Relaxed structures: Sr2MgReO6

In Sr2MgReO6, every Mg atom was replaced by Co or Ni. Each began in the structure of Sr2MgReO6, and the atoms and the lattice relaxed within its symmetry.

Sr2MgReO6 (I4/m), spin-polarized, relaxed in r2SCAN (VASP):
{"group": "I4/m", "cell": {"a": 5.56, "c": 7.96}, "sites": [["Mg", "2b", 0, 0, 0.5], ["O", "4e", 0, 0, 0.2429], ["O", "8h", 0.2128, 0.2718, 0], ["Re", "2a", 0, 0, 0], ["Sr", "4d", 0, 0.5, 0.25]]}

Sr2MgReO6 (I4/m), spin-polarized, relaxed in PBEsol (VASP):
{"group": "I4/m", "cell": {"a": 5.544, "c": 7.941}, "sites": [["Mg", "2b", 0, 0, 0.5], ["O", "4e", 0, 0, 0.2428], ["O", "8h", 0.2073, 0.2776, 0], ["Re", "2a", 0, 0, 0], ["Sr", "4d", 0, 0.5, 0.25]]}

Sr2CoReO6 (I4/m), spin-polarized, relaxed in r2SCAN (VASP) (doubtful):
{"group": "I4/m", "cell": {"a": 5.53, "c": 8.011}, "sites": [["Co", "2b", 0, 0, 0.5], ["O", "4e", 0, 0, 0.2375], ["O", "8h", 0.2095, 0.2812, 0], ["Re", "2a", 0, 0, 0], ["Sr", "4d", 0, 0.5, 0.25]]}

Sr2NiReO6 (I4/m), spin-polarized, relaxed in r2SCAN (VASP):
{"group": "I4/m", "cell": {"a": 5.514, "c": 8.019}, "sites": [["Ni", "2b", 0, 0, 0.5], ["O", "4e", 0, 0, 0.2438], ["O", "8h", 0.2073, 0.2783, 0], ["Re", "2a", 0, 0, 0], ["Sr", "4d", 0, 0.5, 0.25]]}

Sr2NiReO6 (I4/m), spin-polarized, relaxed in PBEsol (VASP) (doubtful):
{"group": "I4/m", "cell": {"a": 5.516, "c": 7.906}, "sites": [["Ni", "2b", 0, 0, 0.5], ["O", "4e", 0, 0, 0.2417], ["O", "8h", 0.1942, 0.2905, 0], ["Re", "2a", 0, 0, 0], ["Sr", "4d", 0, 0.5, 0.25]]}
